Cd2Nb (Fddd)

This crystal was modelled from Mg2Nb (Fddd; itself made from VSn2 by substitution) by replacing Mg by Cd.

How was it computed?
Quantum ESPRESSO relaxed the cell in PBEsol, with GBRV 1.5 ultrasoft PBEsol pseudopotentials, cutoffs of 45 Ry for the orbitals and 360 Ry for the density, and Gaussian smearing of 0.1 eV. A copy was also relaxed with the machine-learned potential PET-OMat-S.

Computing times, on virtual CPUs of a shared server
Method | k-points | One run
PBEsol (Quantum ESPRESSO) | 6×6×6 | 3.7 min on 16 CPUs
PET-OMat-S | n/a | under 1 s on 1 CPU
One run is the wall time to compute the 12-atom cell from scratch, at fixed geometry with those k-points, plus any analysis of its bands, orbitals and charges, which differs between methods.

A machine-learned potential finds that this structure, once disturbed, distorts and gains at least 206 meV per atom. The density of states is a broadened average over interpolated bands, and can be 20% or more from the value at the Fermi level itself.

Where are the atoms?
The crystal is orthorhombic (Fddd). Its primitive cell in POSCAR format:
Cd2Nb
1.0
2.6198 4.3262 0
-2.6198 4.3262 0
2.6198 0 10.8402
Cd Nb
8 4
Direct
0.918 0.918 0.5
0.582 0.582 0.5
0.332 0.332 0
0.668 0.668 0
0.3155 0.1845 0.369
0.1845 0.3155 0.631
0.9345 0.0655 0.131
0.0655 0.9345 0.869
0.6243 0.8757 0.7514
0.8757 0.6243 0.2486
0.6257 0.3743 0.7486
0.3743 0.6257 0.2514

What is known of its stability?
At 0 K, PET-OMat-S finds it unstable, with imaginary vibration at the zone centre (down to 74i cm⁻¹). In PBEsol it is unstable against its elements.

What does the calculation predict?
Property | PBEsol | PET-OMat-S
Formation energy (eV/atom) | 0.386 | 0.370
Volume per atom (Å³) | 20.48 | 22.06
Density of states within 0.4 eV of E_F (states/eV per atom) | 0.63 | n/a

It has no band gap in PBEsol, and the states at the Fermi level are mainly Nb d.